Relaxed structures: PbSnSe2

In PbSnSe2, one Pb atom in 6 (site 1 of 3) was replaced by Au or Bi. All runs used one cell of 24 atoms, in which the atoms and the lattice relaxed.

PbSnSe2 (P1), relaxed in PBEsol:
24
Lattice="0.0063 -8.4976 0.0028 2.4639 -4.2483 -6.9405 8.6072 -2.133 6.9401" pbc="T T T"
Se 3.239 -8.498 -4.094
Se 3.236 -4.249 -4.095
Sn 1.242 -10.62 -3.473
Sn 1.239 -6.371 -3.475
Se 6.162 -10.627 -1.684
Se 6.159 -6.378 -1.686
Pb 4.063 -8.502 -1.164
Pb 4.06 -4.253 -1.165
Se 1.958 -6.375 -0.579
Se 1.955 -2.126 -0.58
Sn 11.035 -10.632 -0.005
Sn 11.032 -6.383 -0.006
Se 9.032 -12.753 0.624
Se 9.029 -8.505 0.623
Sn 7.008 -10.628 1.17
Sn 7.005 -6.379 1.168
Se 4.995 -8.501 1.715
Se 4.992 -4.252 1.714
Pb 2.884 -6.374 2.313
Pb 2.881 -2.125 2.312
Se 7.858 -10.629 4.03
Se 7.855 -6.38 4.028
Pb 5.773 -8.504 4.64
Pb 5.77 -4.255 4.639

Au substituting for Pb (site 1 of 3) in PbSnSe2 (P1), 1 in 6, relaxed in PBEsol:
24
Lattice="0.0598 -8.4444 -0.0348 2.4333 -4.2678 -6.9318 8.6042 -2.1434 6.9687" pbc="T T T"
Se 3.562 -3.925 -4.163
Se 3.219 -8.442 -4.086
Sn 1.344 -10.572 -3.523
Sn 1.314 -6.426 -3.443
Se 6.139 -6.385 -1.674
Se 6.196 -10.613 -1.589
Pb 4.078 -8.48 -1.174
Pb 4.061 -4.253 -1.162
Se 1.951 -6.364 -0.662
Se 1.945 -2.153 -0.576
Sn 11.092 -14.786 0.008
Sn 11.007 -10.635 0.002
Se 9.057 -12.774 0.629
Se 8.944 -8.559 0.602
Sn 6.99 -10.499 1.12
Sn 6.947 -6.381 1.19
Se 5.061 -8.521 1.706
Se 4.663 -4.595 1.796
Au 2.927 -6.348 2.268
Pb 2.887 -2.124 2.309
Se 7.856 -6.337 4.036
Se 7.973 -10.548 4.07
Pb 5.816 -8.447 4.627
Pb 5.765 -4.279 4.61

Bi substituting for Pb (site 1 of 3) in PbSnSe2 (P1), 1 in 6, relaxed in PBEsol:
24
Lattice="0.0178 -8.467 0.0082 2.4733 -4.232 -6.9344 8.6929 -2.1414 6.9629" pbc="T T T"
Se 3.294 -8.506 -4.083
Se 3.292 -4.191 -4.104
Sn 1.255 -10.578 -3.463
Se 6.204 -10.591 -1.742
Se 6.217 -6.364 -1.672
Pb 4.109 -4.24 -1.153
Pb 4.113 -8.475 -1.15
Se 1.962 -2.115 -0.58
Se 1.993 -6.365 -0.526
Sn 11.143 -10.609 0.021
Se 9.097 -12.703 0.659
Se 9.096 -8.518 0.679
Sn 7.125 -10.587 1.193
Sn 7.069 -6.369 1.185
Se 4.999 -8.437 1.753
Se 4.976 -4.305 1.753
Bi 2.921 -6.355 2.325
Pb 2.907 -2.124 2.321
Sn 9.922 -8.496 3.499
Se 7.948 -10.583 4.016
Se 7.95 -6.386 4.053
Pb 5.841 -8.482 4.667
Pb 5.835 -4.251 4.663
Sn 8.704 -10.599 6.965
